Crystal record: ZrNb3C3 (R3m)

This crystal was modelled from TaNb3C3 (R3m; itself made from Nb4C3 by substitution) by replacing Ta by Zr.

Structure relaxed by r2SCAN in our DFT code. Relaxed separately: the hybrid HSE06 (our DFT code), PBEsol (our DFT code) and the machine-learned potential MACE-MPA-0.

Computing times, on virtual CPUs of a shared AMD EPYC server
Method | k-points | One run
r2SCAN (our DFT code) | 12×12×12 | 2.3 min on 1 CPU
PBEsol (our DFT code) | 12×12×12 | 86 s on 1 CPU
r2SCAN+SOC (our DFT code) | 12×12×12 | 2.3 min on 2 CPUs
MS0 (VASP) | 12×12×12 | not given
HSE06 (our DFT code) | 10×10×10 | 69 s on 8 CPUs
HSE12s (our DFT code) | 10×10×10 | 81 s on 8 CPUs
MACE-MPA-0 | n/a | under 1 s on 1 CPU
One run is the wall time to compute the 7-atom cell from scratch, at fixed geometry with those k-points, plus any analysis of its bands, orbitals and charges, which differs between methods.

The formation energy's elemental references include diamond-cubic C. HSE06 tends to make a metal's bands too wide and its moments too large, so a GGA is often nearer to measurement. The density of states is a broadened average over interpolated bands, and can be 20% or more from the value at the Fermi level itself.

Property | Method and value
Formation energy (eV/atom) | r2SCAN gives −0.682, HSE06 gives −0.688, PBEsol gives −0.626, MACE-MPA-0 gives −0.574
Volume per atom (Å³) | r2SCAN gives 13.01, HSE06 gives 12.80, PBEsol gives 12.71, MACE-MPA-0 gives 13.05
Bulk modulus (GPa) | PBEsol gives 231, MACE-MPA-0 gives 226
Density of states at E_F (states/eV per atom) | r2SCAN gives 0.51, HSE06 gives 0.42, PBEsol gives 0.47
Highest phonon at Γ (cm⁻¹) | PBEsol gives 673, MACE-MPA-0 gives 590

It has no band gap in r2SCAN. It has none in HSE06 or HSE12s either.

At 0 K, PBEsol finds an imaginary vibration in a supercell of 875 atoms, which may only come from too few k-points, though PBEsol in the program VASP finds no imaginary vibration at the zone centre.

Trigonal, R3m (No. 160, hexagonal axes), with a = 3.177 Å, c = 31.267 Å
C 3a (0, 0, 0.4985), 3a (0, 0, 0.0011), 3a (0, 0, 0.9151)
Nb 3a (0, 0, 0.6247), 3a (0, 0, 0.7942), 3a (0, 0, 0.2066)
Zr 3a (0, 0, 0.3749)